Relaxed structures: HfZrVS6

In HfZrVS6, the spins of the V atoms were started parallel, alternating in sign from one plane of V to the next, or absent. Indices refer to the conventional cell of the ordered crystal (Cm). The atoms, the lattice and the sizes of the moments relaxed in each state.

HfZrVS6 (Cm), spins ferromagnetic, relaxed in rVV10 (VASP):
{"group": "Cm", "cell": {"a": 13.129, "b": 3.592, "c": 8.437, "beta": 105.02}, "sites": [["Hf", "2a", 0.1654, 0.5, 0.3228], ["S", "2a", 0.024, 0, 0.2948], ["S", "2a", 0.1289, 0.5, 0.0154], ["S", "2a", 0.1899, 0.5, 0.6383], ["S", "2a", 0.3079, 0, 0.3582], ["S", "2a", 0.3721, 0, 0.9872], ["S", "2a", 0.4782, 0.5, 0.7072], ["V", "2a", 0.4995, 0.5, 0.9995], ["Zr", "2a", 0.3342, 0, 0.6767]]}

HfZrVS6 (Cm), spins ferromagnetic, relaxed in r2SCAN+D3(BJ) (our DFT code):
{"group": "Cm", "cell": {"a": 13.082, "b": 3.59, "c": 8.399, "beta": 105.7}, "sites": [["Hf", "2a", 0.1686, 0.5, 0.3202], ["S", "2a", 0.0269, 0, 0.2902], ["S", "2a", 0.1281, 0.5, 0.0156], ["S", "2a", 0.1885, 0.5, 0.633], ["S", "2a", 0.3085, 0, 0.3616], ["S", "2a", 0.3729, 0, 0.9863], ["S", "2a", 0.4744, 0.5, 0.7109], ["V", "2a", 0.0007, 0, 0.0012], ["Zr", "2a", 0.3315, 0, 0.681]]}

HfZrVS6 (Cm), spins alternating (001) planes, relaxed in rVV10 (VASP):
{"group": "Cm", "cell": {"a": 13.127, "b": 3.594, "c": 8.436, "beta": 105.02}, "sites": [["Hf", "2a", 0.3346, 0, 0.6771], ["S", "2a", 0.0218, 0, 0.2929], ["S", "2a", 0.1278, 0.5, 0.0128], ["S", "2a", 0.1922, 0.5, 0.6419], ["S", "2a", 0.3101, 0, 0.3618], ["S", "2a", 0.3712, 0, 0.9847], ["S", "2a", 0.4761, 0.5, 0.7052], ["V", "2a", 0.0003, 0, 0.0004], ["Zr", "2a", 0.1659, 0.5, 0.3232]]}

HfZrVS6 (Cm), spins alternating (001) planes, relaxed in r2SCAN+D3(BJ) (our DFT code):
{"group": "Cm", "cell": {"a": 13.085, "b": 3.592, "c": 8.397, "beta": 105.67}, "sites": [["Hf", "2a", 0.3315, 0, 0.6799], ["S", "2a", 0.0257, 0, 0.2891], ["S", "2a", 0.127, 0.5, 0.0137], ["S", "2a", 0.1916, 0.5, 0.6383], ["S", "2a", 0.3114, 0, 0.3668], ["S", "2a", 0.3719, 0, 0.9843], ["S", "2a", 0.473, 0.5, 0.7099], ["V", "2a", 0.4992, 0.5, 0.9991], ["Zr", "2a", 0.1687, 0.5, 0.319]]}

HfZrVS6 (Cm), spins alternating (010) planes, relaxed in rVV10 (VASP):
{"group": "Cm", "cell": {"a": 13.139, "b": 3.595, "c": 8.428, "beta": 105.0}, "sites": [["Hf", "2a", 0.1653, 0.5, 0.3229], ["S", "2a", 0.0239, 0, 0.295], ["S", "2a", 0.1286, 0.5, 0.0152], ["S", "2a", 0.1901, 0.5, 0.6386], ["S", "2a", 0.3075, 0, 0.3577], ["S", "2a", 0.3724, 0, 0.9873], ["S", "2a", 0.4781, 0.5, 0.7068], ["V", "2a", 0.4998, 0.5, 0.9996], ["Zr", "2a", 0.3342, 0, 0.6769]]}

HfZrVS6 (Cm), spins alternating (010) planes, relaxed in r2SCAN+D3(BJ) (our DFT code):
{"group": "Cm", "cell": {"a": 13.085, "b": 3.592, "c": 8.395, "beta": 105.67}, "sites": [["Hf", "2a", 0.1686, 0.5, 0.32], ["S", "2a", 0.027, 0, 0.2902], ["S", "2a", 0.128, 0.5, 0.0156], ["S", "2a", 0.1885, 0.5, 0.633], ["S", "2a", 0.3084, 0, 0.3615], ["S", "2a", 0.373, 0, 0.9863], ["S", "2a", 0.4743, 0.5, 0.7109], ["V", "2a", 0.0008, 0, 0.0013], ["Zr", "2a", 0.3314, 0, 0.6811]]}

HfZrVS6 (started in Cm), spins alternating (110) planes, relaxed in rVV10 (VASP):
18
Lattice="-1.711 6.5804 -0.002 0.0054 1.9526 6.9147 8.4384 -0.0034 0.0077" pbc="T T T"
S 4.342 6.281 0.088
S 4.752 2.812 1.069
Zr 2.134 2.523 1.156
S -0.336 2.06 1.279
S 7.05 5.484 2.184
Hf 4.59 5.032 2.308
S 2.005 4.772 2.386
S 2.383 1.25 3.381
S 4.345 7.257 3.546
V 6.729 7.553 3.467
S 4.755 3.788 4.526
Zr 2.138 3.5 4.613
S -0.334 3.038 4.736
S 7.053 6.458 5.642
S 2.008 5.749 5.843
Hf 4.592 6.008 5.766
S 2.386 2.226 6.838
V 6.732 8.528 6.918

HfZrVS6 (started in Cm), spins alternating (110) planes, relaxed in r2SCAN+D3(BJ) (our DFT code):
18
Lattice="-1.7382 6.5688 0.0032 -0.0006 1.9531 6.895 8.3986 -0.0487 0.0131" pbc="T T T"
V 6.653 6.512 0.019
S 4.322 6.204 0.106
Zr 2.087 2.528 1.147
S 4.694 2.783 1.074
S -0.33 2.04 1.285
S 6.977 5.444 2.182
Hf 4.563 4.969 2.316
S 2.001 4.749 2.379
S 2.333 1.278 3.363
V 6.653 7.487 3.467
S 4.322 7.18 3.553
S 4.693 3.76 4.522
Zr 2.087 3.504 4.595
S -0.33 3.017 4.732
S 6.977 6.421 5.63
S 2.001 5.726 5.827
Hf 4.563 5.946 5.764
S 2.333 2.254 6.81

HfZrVS6 (Cm), no spin, relaxed in rVV10 (VASP):
{"group": "Cm", "cell": {"a": 13.182, "b": 3.545, "c": 8.446, "beta": 105.39}, "sites": [["Hf", "2a", 0.1648, 0.5, 0.3235], ["S", "2a", 0.0227, 0, 0.294], ["S", "2a", 0.1296, 0.5, 0.015], ["S", "2a", 0.1899, 0.5, 0.6387], ["S", "2a", 0.3079, 0, 0.3578], ["S", "2a", 0.3711, 0, 0.9876], ["S", "2a", 0.4799, 0.5, 0.7083], ["V", "2a", 0.4991, 0.5, 0.999], ["Zr", "2a", 0.335, 0, 0.676]]}

HfZrVS6 (Cm), no spin, relaxed in r2SCAN+D3(BJ) (our DFT code):
{"group": "Cm", "cell": {"a": 13.161, "b": 3.504, "c": 8.403, "beta": 105.98}, "sites": [["Hf", "2a", 0.1649, 0.5, 0.3238], ["S", "2a", 0.0237, 0, 0.2925], ["S", "2a", 0.128, 0.5, 0.016], ["S", "2a", 0.1908, 0.5, 0.6372], ["S", "2a", 0.3068, 0, 0.3587], ["S", "2a", 0.3728, 0, 0.9866], ["S", "2a", 0.4788, 0.5, 0.7099], ["V", "2a", 0.4993, 0.5, 0.9994], ["Zr", "2a", 0.3348, 0, 0.6757]]}
